Relaxed structures: Co2SnSi

Biaxial strain was applied to Co2SnSi in the (100) plane. Positive strain is tensile. Indices refer to the conventional cell of the ordered crystal (Imm2). On the hexagonal axes of the simpler crystal in which Si and Sn aren't told apart, (100) is of the type {11-20}. The atoms and the rest of the lattice relaxed, so that the only stress is the imposed one.

Co2SnSi (Imm2), relaxed in PBE (VASP):
{"group": "Imm2", "cell": {"a": 5.09, "b": 7.97, "c": 8.804}, "sites": [["Co", "2a", 0, 0, 0.4881], ["Co", "2b", 0, 0.5, 0.4958], ["Co", "4c", 0.2299, 0, 0.2371], ["Co", "4c", 0.2482, 0.5, 0.2705], ["Si", "2a", 0, 0, 0.001], ["Si", "4d", 0, 0.2487, 0.3333], ["Sn", "2b", 0, 0.5, 0.9997], ["Sn", "4d", 0, 0.2472, 0.6668]]}

Co2SnSi (Imm2), -1% biaxial strain in the (100) plane, relaxed in PBE (VASP):
{"group": "Imm2", "cell": {"a": 5.127, "b": 7.89, "c": 8.716}, "sites": [["Co", "2a", 0, 0, 0.4955], ["Co", "2b", 0, 0.5, 0.4885], ["Co", "4c", 0.2288, 0.5, 0.2373], ["Co", "4c", 0.2475, 0, 0.2696], ["Si", "2b", 0, 0.5, 0.0007], ["Si", "4d", 0, 0.2511, 0.3329], ["Sn", "2a", 0, 0, 0.9998], ["Sn", "4d", 0, 0.2524, 0.668]]}

Co2SnSi (Imm2), -2% biaxial strain in the (100) plane, relaxed in PBE (VASP):
{"group": "Imm2", "cell": {"a": 5.167, "b": 7.81, "c": 8.628}, "sites": [["Co", "2a", 0, 0, 0.4953], ["Co", "2b", 0, 0.5, 0.4888], ["Co", "4c", 0.2276, 0.5, 0.2375], ["Co", "4c", 0.2468, 0, 0.2687], ["Si", "2b", 0, 0.5, 0.0004], ["Si", "4d", 0, 0.2509, 0.3325], ["Sn", "2a", 0, 0, 0.9998], ["Sn", "4d", 0, 0.2521, 0.6693]]}

Co2SnSi (Imm2), -3% biaxial strain in the (100) plane, relaxed in PBE (VASP):
{"group": "Imm2", "cell": {"a": 5.213, "b": 7.731, "c": 8.54}, "sites": [["Co", "2a", 0, 0, 0.4891], ["Co", "2b", 0, 0.5, 0.4951], ["Co", "4c", 0.2261, 0, 0.2375], ["Co", "4c", 0.246, 0.5, 0.2678], ["Si", "2a", 0, 0, 0], ["Si", "4d", 0, 0.2493, 0.3319], ["Sn", "2b", 0, 0.5, 0.9998], ["Sn", "4d", 0, 0.2483, 0.6709]]}

Co2SnSi (Imm2), -3% biaxial strain in the (100) plane, other dimensions held, relaxed in PBE (VASP):
{"group": "Imm2", "cell": {"a": 5.09, "b": 7.731, "c": 8.54}, "sites": [["Co", "2a", 0, 0, 0.4954], ["Co", "2b", 0, 0.5, 0.4892], ["Co", "4c", 0.2286, 0.5, 0.238], ["Co", "4c", 0.2468, 0, 0.2681], ["Si", "2b", 0, 0.5, 0.0003], ["Si", "4d", 0, 0.2509, 0.3324], ["Sn", "2a", 0, 0, 0.9999], ["Sn", "4d", 0, 0.2521, 0.6691]]}
